Relaxed structures: MgSiN2

Biaxial strain was applied to MgSiN2 in the (100) plane. Positive strain is tensile. The atoms and the rest of the lattice relaxed, so that the only stress is the imposed one.

MgSiN2 (Pna21), relaxed in r2SCAN+D4 (our DFT code):
{"group": "Pna2_1", "cell": {"a": 5.258, "b": 6.437, "c": 4.971}, "sites": [["Mg", "4a", 0.0844, 0.1228, 0.0007], ["N", "4a", 0.0487, 0.5956, 0.3604], ["N", "4a", 0.109, 0.1554, 0.4231], ["Si", "4a", 0.0703, 0.6255, 0.0129]]}

MgSiN2 (Pna21), relaxed in MS-PBEl (VASP):
{"group": "Pna2_1", "cell": {"a": 5.295, "b": 6.493, "c": 5.013}, "sites": [["Mg", "4a", 0.0848, 0.1227, 0.0008], ["N", "4a", 0.0476, 0.5952, 0.3597], ["N", "4a", 0.1097, 0.1559, 0.4237], ["Si", "4a", 0.0697, 0.6255, 0.0129]]}

MgSiN2 (Pna21), +0.75% biaxial strain in the (100) plane, relaxed in r2SCAN (our DFT code):
{"group": "Pna2_1", "cell": {"a": 5.245, "b": 6.502, "c": 5.022}, "sites": [["Mg", "4a", 0.0835, 0.1231, 0.0014], ["N", "4a", 0.0474, 0.5945, 0.3588], ["N", "4a", 0.1082, 0.1561, 0.4237], ["Si", "4a", 0.07, 0.6253, 0.0132]]}

MgSiN2 (Pna21), +0.75% biaxial strain in the (100) plane, relaxed in PBEsol (our DFT code):
{"group": "Pna2_1", "cell": {"a": 5.248, "b": 6.52, "c": 5.031}, "sites": [["Mg", "4a", 0.0828, 0.1231, 0.0019], ["N", "4a", 0.0472, 0.5948, 0.359], ["N", "4a", 0.1076, 0.1559, 0.4233], ["Si", "4a", 0.0701, 0.6253, 0.013]]}

MgSiN2 (Pna21), +0.75% biaxial strain in the (100) plane, relaxed in LDA (VASP):
{"group": "Pna2_1", "cell": {"a": 5.215, "b": 6.467, "c": 4.995}, "sites": [["Mg", "4a", 0.0826, 0.1232, 0.0021], ["N", "4a", 0.0483, 0.5956, 0.3598], ["N", "4a", 0.1066, 0.1551, 0.4223], ["Si", "4a", 0.0707, 0.6253, 0.0128]]}

MgSiN2 (Pna21), +0.75% biaxial strain in the (100) plane, relaxed in MS-PBEl (VASP):
{"group": "Pna2_1", "cell": {"a": 5.268, "b": 6.542, "c": 5.051}, "sites": [["Mg", "4a", 0.0837, 0.123, 0.0016], ["N", "4a", 0.0466, 0.5944, 0.3585], ["N", "4a", 0.1084, 0.1563, 0.4238], ["Si", "4a", 0.0696, 0.6253, 0.0131]]}

MgSiN2 (Pna21), +1.5% biaxial strain in the (100) plane, relaxed in r2SCAN (our DFT code):
{"group": "Pna2_1", "cell": {"a": 5.22, "b": 6.55, "c": 5.06}, "sites": [["Mg", "4a", 0.0824, 0.1234, 0.0022], ["N", "4a", 0.0463, 0.5938, 0.3576], ["N", "4a", 0.107, 0.1565, 0.424], ["Si", "4a", 0.0699, 0.6251, 0.0133]]}

MgSiN2 (Pna21), +1.5% biaxial strain in the (100) plane, relaxed in PBEsol (our DFT code):
{"group": "Pna2_1", "cell": {"a": 5.221, "b": 6.569, "c": 5.069}, "sites": [["Mg", "4a", 0.0817, 0.1234, 0.0026], ["N", "4a", 0.0461, 0.5941, 0.3578], ["N", "4a", 0.1063, 0.1563, 0.4235], ["Si", "4a", 0.0699, 0.6251, 0.0131]]}

MgSiN2 (Pna21), +1.5% biaxial strain in the (100) plane, relaxed in LDA (VASP):
{"group": "Pna2_1", "cell": {"a": 5.187, "b": 6.515, "c": 5.032}, "sites": [["Mg", "4a", 0.0814, 0.1235, 0.0029], ["N", "4a", 0.0472, 0.5948, 0.3587], ["N", "4a", 0.1053, 0.1555, 0.4225], ["Si", "4a", 0.0706, 0.6251, 0.013]]}

MgSiN2 (Pna21), +1.5% biaxial strain in the (100) plane, relaxed in MS-PBEl (VASP):
{"group": "Pna2_1", "cell": {"a": 5.242, "b": 6.591, "c": 5.088}, "sites": [["Mg", "4a", 0.0826, 0.1233, 0.0024], ["N", "4a", 0.0455, 0.5937, 0.3574], ["N", "4a", 0.1072, 0.1567, 0.4241], ["Si", "4a", 0.0695, 0.6251, 0.0133]]}

MgSiN2 (Pna21), +2.25% biaxial strain in the (100) plane, relaxed in r2SCAN (our DFT code):
{"group": "Pna2_1", "cell": {"a": 5.195, "b": 6.598, "c": 5.097}, "sites": [["Mg", "4a", 0.0814, 0.1236, 0.0028], ["N", "4a", 0.0452, 0.593, 0.3565], ["N", "4a", 0.1058, 0.1569, 0.4243], ["Si", "4a", 0.0697, 0.6249, 0.0135]]}

MgSiN2 (Pna21), +2.25% biaxial strain in the (100) plane, relaxed in PBEsol (our DFT code):
{"group": "Pna2_1", "cell": {"a": 5.195, "b": 6.617, "c": 5.106}, "sites": [["Mg", "4a", 0.0806, 0.1236, 0.0033], ["N", "4a", 0.0449, 0.5933, 0.3567], ["N", "4a", 0.1051, 0.1566, 0.4238], ["Si", "4a", 0.0697, 0.6249, 0.0133]]}

MgSiN2 (Pna21), +2.25% biaxial strain in the (100) plane, relaxed in LDA (VASP):
{"group": "Pna2_1", "cell": {"a": 5.161, "b": 6.563, "c": 5.069}, "sites": [["Mg", "4a", 0.0803, 0.1237, 0.0036], ["N", "4a", 0.046, 0.5941, 0.3575], ["N", "4a", 0.104, 0.1558, 0.4228], ["Si", "4a", 0.0704, 0.6249, 0.0132]]}

MgSiN2 (Pna21), +2.25% biaxial strain in the (100) plane, relaxed in r2SCAN+D4 (our DFT code):
{"group": "Pna2_1", "cell": {"a": 5.181, "b": 6.582, "c": 5.083}, "sites": [["Mg", "4a", 0.0811, 0.1236, 0.0029], ["N", "4a", 0.0454, 0.5934, 0.3569], ["N", "4a", 0.1053, 0.1566, 0.4239], ["Si", "4a", 0.0699, 0.6249, 0.0134]]}

MgSiN2 (Pna21), +2.25% biaxial strain in the (100) plane, relaxed in MS-PBEl (VASP):
{"group": "Pna2_1", "cell": {"a": 5.217, "b": 6.64, "c": 5.126}, "sites": [["Mg", "4a", 0.0816, 0.1235, 0.0029], ["N", "4a", 0.0444, 0.5929, 0.3563], ["N", "4a", 0.106, 0.1571, 0.4245], ["Si", "4a", 0.0693, 0.6249, 0.0134]]}

MgSiN2 (Pna21), +2.25% biaxial strain in the (100) plane, other dimensions held, relaxed in r2SCAN (our DFT code):
{"group": "Pna2_1", "cell": {"a": 5.272, "b": 6.598, "c": 5.097}, "sites": [["Mg", "4a", 0.0837, 0.1234, 0.0018], ["N", "4a", 0.0459, 0.593, 0.3569], ["N", "4a", 0.1086, 0.1573, 0.4251], ["Si", "4a", 0.0692, 0.6251, 0.0134]]}

MgSiN2 (Pna21), +2.25% biaxial strain in the (100) plane, other dimensions held, relaxed in PBEsol (our DFT code):
{"group": "Pna2_1", "cell": {"a": 5.276, "b": 6.617, "c": 5.106}, "sites": [["Mg", "4a", 0.0831, 0.1233, 0.0022], ["N", "4a", 0.0457, 0.5933, 0.357], ["N", "4a", 0.1081, 0.1571, 0.4247], ["Si", "4a", 0.0693, 0.6251, 0.0132]]}

MgSiN2 (Pna21), +2.25% biaxial strain in the (100) plane, other dimensions held, relaxed in LDA (VASP):
{"group": "Pna2_1", "cell": {"a": 5.244, "b": 6.563, "c": 5.069}, "sites": [["Mg", "4a", 0.0828, 0.1235, 0.0025], ["N", "4a", 0.0469, 0.594, 0.3579], ["N", "4a", 0.1071, 0.1563, 0.4236], ["Si", "4a", 0.0699, 0.6251, 0.0131]]}

MgSiN2 (Pna21), +2.25% biaxial strain in the (100) plane, other dimensions held, relaxed in MS-PBEl (VASP):
{"group": "Pna2_1", "cell": {"a": 5.295, "b": 6.64, "c": 5.126}, "sites": [["Mg", "4a", 0.084, 0.1232, 0.0019], ["N", "4a", 0.0451, 0.5929, 0.3566], ["N", "4a", 0.1089, 0.1575, 0.4253], ["Si", "4a", 0.0688, 0.6251, 0.0133]]}
